ZrSnSe2S2 (Cmmm)

ZrSnSe2S2 was built from HfSnO4 (Cmmm; itself made from SnO2 by substitution) by replacing O by S, then replacing Hf by Zr, then making a 1 + 1 superlattice of S and Se (001) planes ({001} on the underlying tetragonal axes).

The geometry is from PBEsol (GPAW, 550 eV cutoff) under symmetry constraints. Single-point runs followed with SCAN (VASP). Values from the machine-learned potential PET-OMat-S follow a separate relaxation.

Computing times, on virtual CPUs of a shared server
Method | k-points | One run
PBEsol (GPAW) | 10×6×6 | 3.3 min on 2 CPUs
SCAN (VASP) | 10×6×6 | not given
PET-OMat-S | n/a | under 1 s on 1 CPU
One run is the wall time to compute the 6-atom cell from scratch, at fixed geometry with those k-points, plus any analysis of its bands, orbitals and charges, which differs between methods.

A machine-learned potential finds that this structure, once disturbed, distorts and gains at least 33 meV per atom. The density of states is a broadened average over interpolated bands, and can be 20% or more from the value at the Fermi level itself. The formation energy's elemental references include the S8 molecule.

The crystal is orthorhombic, Cmmm (No. 65), with a = 8.595 Å, b = 8.977 Å, c = 3.824 Å. Its sites are Se 4j (0, 0.200, 1/2); S 4g (0.309, 0, 0); Sn 2a (0, 0, 0); Zr 2c (0, 1/2, 1/2).

Property | PBEsol | PET-OMat-S | SCAN
Formation energy (eV/atom) | −0.788 | −0.762 | n/a
Volume per atom (Å³) | 24.59 | 25.63 | n/a
Density of states within 0.4 eV of E_F (states/eV per atom) | 0.18 | n/a | 0.11

It has no band gap in PBEsol, and the states at the Fermi level are mainly Se p and S p.

At 0 K, PET-OMat-S finds it unstable, with imaginary vibration at the zone centre (down to 45i cm⁻¹).